Crystal record: La2MnSn (R3m)

This crystal was built from La2CoSi (R3m) by replacing Si by Sn, then replacing Co by Mn.

The DFT code relaxed the cell in r2SCAN, with the DFT code's soft PAW datasets, plane waves to 500 eV, Gaussian smearing of 0.1 eV. A copy was also relaxed with the hybrid HSE06 and PBEsol.

Computing times, on virtual CPUs of a shared AMD EPYC server
Method | k-points | One run
r2SCAN | 10×10×10 | 84 s on 2 CPUs
PBEsol | 10×10×10 | 79 s on 1 CPU
r2SCAN (second run) | 10×10×10 | 2 min on 1 CPU
HSE06 | 8×8×8 | 1.7 min on 12 CPUs
PBEsol+DMFT (w2dynamics) | 8×8×8 | not given
One run is the wall time to compute the 4-atom cell from scratch, at fixed geometry with those k-points, plus any analysis of its bands, orbitals and charges, which differs between methods. DMFT's k-points and times are for primitive cells, which can have fewer atoms, and one run covers its bands and all the iterations of its loop.

r2SCAN tends to overstate a metal's moments. The formation energy's elemental references include antiferromagnetic fcc Mn. HSE06 tends to make a metal's bands too wide and its moments too large, so a GGA is often nearer to measurement. The density of states is a broadened average over interpolated bands, and can be 20% or more from the value at the Fermi level itself. Bulk La2MnSn was computed with parallel spins. At its relaxed geometry under PBEsol, the lower of two antiparallel starts ends about 40 meV per magnetic atom lower, so the moment, gap and stability given are not the ground state's. That test may not hold for r2SCAN, which finds much larger moments.

Formation energy (eV/atom): r2SCAN gives −0.320, HSE06 gives −0.323, PBEsol gives −0.152
Spin moment per atom (μB): r2SCAN gives 0.72, HSE06 gives 0.78, PBEsol gives 0.66
Volume per atom (Å³): r2SCAN gives 29.25, HSE06 gives 30.86, PBEsol gives 25.69
Density of states at E_F (states/eV per atom): r2SCAN gives 0.97, HSE06 gives 0.78, PBEsol gives 1.34

It has no band gap in r2SCAN, and the states at the Fermi level are mainly La d and Mn d. It has none in HSE06 either. Dynamical mean-field theory (PBEsol+DMFT in w2dynamics; U = 6 eV and J = 0.76 eV on Mn d; no 4f states) describes the paramagnet at 600 K. Such results depend on U and J. The paramagnet is a metal whose carriers scatter strongly off the large moments of Mn, so no mass enhancement is given. It has unscreened d moments of up to 3.6 μB.

At 0 K, r2SCAN finds no imaginary vibration at the zone centre.

The crystal is trigonal, R3m (No. 160, hexagonal axes), with a = 4.828 Å, c = 17.387 Å. Its sites are Sn 3a (0, 0, 0.7580); Mn 3a (0, 0, 0.4068); La 3a (0, 0, 0.9766), 3a (0, 0, 0.1867).